Relaxed structures: HfGeO4

A uniaxial stress strained HfGeO4 along [100]. Positive strain is tensile. The atoms and the rest of the lattice relaxed, so that the only stress is the imposed one.

HfGeO4 (I41/a), relaxed in PBE (VASP):
{"group": "I4_1/a", "origin": 2, "cell": {"a": 4.888, "c": 10.592}, "sites": [["Ge", "4b", 0, 0.25, 0.625], ["Hf", "4a", 0, 0.25, 0.125], ["O", "16f", 0.1747, 0.0198, 0.293]]}

HfGeO4 (I41/a), -0.5% uniaxial strain along [100], relaxed in PBE (VASP):
{"group": "C2/c", "cell": {"a": 6.897, "b": 10.608, "c": 4.864, "beta": 134.77}, "sites": [["Ge", "4e", 0, 0.1245, 0.75], ["Hf", "4e", 0, 0.3747, 0.25], ["O", "8f", 0.1745, 0.207, 0.6547], ["O", "8f", 0.2304, 0.457, 0.805]]}

HfGeO4 (I41/a), -1% uniaxial strain along [100], relaxed in PBE (VASP):
{"group": "C2/c", "cell": {"a": 6.88, "b": 10.623, "c": 4.84, "beta": 134.53}, "sites": [["Ge", "4e", 0, 0.1239, 0.75], ["Hf", "4e", 0, 0.3744, 0.25], ["O", "8f", 0.1743, 0.2069, 0.6545], ["O", "8f", 0.2307, 0.4571, 0.8046]]}

HfGeO4 (I41/a), -1.5% uniaxial strain along [100], relaxed in PBE (VASP):
{"group": "C2/c", "cell": {"a": 6.864, "b": 10.639, "c": 4.815, "beta": 134.29}, "sites": [["Ge", "4e", 0, 0.1234, 0.75], ["Hf", "4e", 0, 0.3742, 0.25], ["O", "8f", 0.1741, 0.2069, 0.6542], ["O", "8f", 0.2309, 0.4571, 0.8041]]}

HfGeO4 (I41/a), -1.5% uniaxial strain along [100], other dimensions held, relaxed in PBE (VASP):
{"group": "C2/c", "cell": {"a": 6.862, "b": 10.592, "c": 4.815, "beta": 134.57}, "sites": [["Ge", "4e", 0, 0.1242, 0.75], ["Hf", "4e", 0, 0.3745, 0.25], ["O", "8f", 0.1747, 0.2074, 0.6552], ["O", "8f", 0.231, 0.4575, 0.8049]]}
